Magnetic moments of LiFeHf2F11 (C2/m)

The starting structure is that of NaZr2TiF11 (C2/m), with Ti replaced by Fe, Na replaced by Li, and Zr replaced by Hf.

Method
VASP relaxed the atoms and the lattice in PBE+U, with PBE PAW potentials (Li_sv, F, Fe_pv, Hf_pv), a 520 eV cutoff, Gaussian smearing of 0.05 eV, U = 5.3 eV on Fe d and 5×5×3 k-points along the computed cell's own vectors. r2SCAN was run once at that geometry, with no U, from the same starting spins. The spins are collinear and spin–orbit coupling is left out, so no moment has an orbital part. An atom's moment is the part within a sphere round it, so the atoms' moments needn't add up to the cell's. In a test, such moments on V to Ni lay typically 0.2 to 0.4 μB from measured ordered moments.

Computing times, on virtual CPUs of a shared Intel Xeon server
Method | k-points | Work | Runs | Total CPU time
PBE+U (VASP) | 5×5×3 | 1 cell of 15 atoms, relaxed | 3 | 4.3 h
r2SCAN (VASP) | 5×5×3 | 1 cell of 15 atoms, fixed geometry | 1 | 60 min
A total includes any relaxation, mostly from another method's geometry, and further runs for band edges, spin states, other properties or references, whose cells and meshes can differ.

The PBE+U formation energy is against the pure elements, each relaxed by the same method but with no U on Fe. It includes the fitted corrections of Wang et al. (2021) that the Materials Project uses: −0.462 eV for each F and −2.256 eV for each Fe. In a test on known compounds, such values lay typically 0.05 eV per atom from measured enthalpies, and over 0.18 in one case of ten. It doesn't show whether the crystal is stable against other compounds.

Results
Net spin moment of the 15-atom cell: PBE+U gives 4.00 μB, r2SCAN gives 4.00 μB
Formation energy: PBE+U gives −3.759 eV/atom
Volume: PBE+U gives 13.99 Å³ per atom

In PBE+U the state given has parallel spins, and a gap at the computed k-points. Its spins started with sizes of 5 μB on Fe. The crystal was relaxed from a start with parallel spins. No other order was tried, so the true one is left open. The relaxation kept the symmetry of the atoms and their starting spins. Any distortions of under 0.02 Å were then averaged out.

Structure
The crystal is monoclinic, C2/m (No. 12), with a = 8.897 Å, b = 6.731 Å, c = 7.838 Å, β = 116.6°. These and the sites are of the conventional cell, and the computed one has 15 atoms.

Element | Site | Position | Spin moment in PBE+U (μB) | Spin moment in r2SCAN (μB)
Li | 2a | 0, 0, 0 | 0.00 | 0.00
F | 8j | 0.0014, 0.2084, 0.7022 | 0.01 | 0.02
F | 2d | 0, 1/2, 1/2 | 0.00 | 0.00
F | 4g | 0, 0.3279, 0 | 0.00 | 0.00
F | 4i | 0.2566, 0, 0.6442 | 0.02 | 0.03
F | 4i | 0.2420, 0, 0.1019 | 0.00 | 0.00
Fe | 2c | 0, 0, 1/2 | 3.80 | 3.72
Hf | 4i | 0.4900, 0, 0.2269 | 0.01 | 0.01